CsUO3Br (P21/m)

This crystal was built from CsUO3Cl (P21/m) by replacing Cl by Br.

Method
Structure relaxed by r2SCAN in our DFT code. Also run on that structure: the hybrid HSE06 (our DFT code). Relaxed separately: PBEsol (VASP).

Computing times, on virtual CPUs of a shared AMD EPYC server
Method | k-points | One run
r2SCAN (our DFT code) | 3×6×3 | 98 s on 1 CPU
PBEsol (VASP) | 3×6×3 | not given
HLE17 (VASP) | 3×6×3 | not given
HSE06 (our DFT code) | 2×3×2 | 3.5 min on 1 CPU
HISS (our DFT code) | 2×3×2 | 4.2 min on 1 CPU
One run is the wall time to compute the 12-atom cell from scratch, at fixed geometry with those k-points, plus any analysis of its bands, orbitals and charges, which differs between methods.

The formation energy's elemental references include the Br2 molecule. Spin-orbit coupling is left out of the properties listed below, though it is strong in a 5f shell. Spin-orbit coupling splits 5f bands by about 1 eV, so the gaps, masses and densities of states of a method without it are rough.

Properties
Property | r2SCAN | HSE06 | PBEsol
Band gap (eV) | 2.11 | 3.61 | 1.83
Formation energy (eV/atom) | −2.883 | n/a | −2.705
Volume per atom (Å³) | 24.39 | n/a | 23.54
Mean static permittivity | 9.6 | n/a | 10.3
Bulk modulus (GPa) | n/a | n/a | 24
Long-wavelength refractive index | 1.86 | n/a | 1.96

In r2SCAN the gap is direct; the valence edge is mainly O p and U f; the conduction edge is mainly U f.

Stability
At 0 K, r2SCAN finds no imaginary vibration at the zone centre.

Structure
data_CsUO3Br
_symmetry_space_group_name_H-M 'P21/m'
_symmetry_Int_Tables_number 11
_cell_length_a 7.818
_cell_length_b 4.186
_cell_length_c 9.242
_cell_angle_alpha 90
_cell_angle_beta 104.6
_cell_angle_gamma 90
loop_
_atom_site_label
_atom_site_fract_x
_atom_site_fract_y
_atom_site_fract_z
O1 0.5495 0.25 0.5799
O2 0.18 0.25 0.3865
O3 0.594 0.25 0.2749
Br1 0.2385 0.75 0.0877
Cs1 0.1376 0.25 0.7428
U1 0.3926 0.25 0.338

Cs has 5 O at 3.00 to 3.39 Å; U has 2 Br at 3.13 and 5 O at 1.81 to 2.26 Å.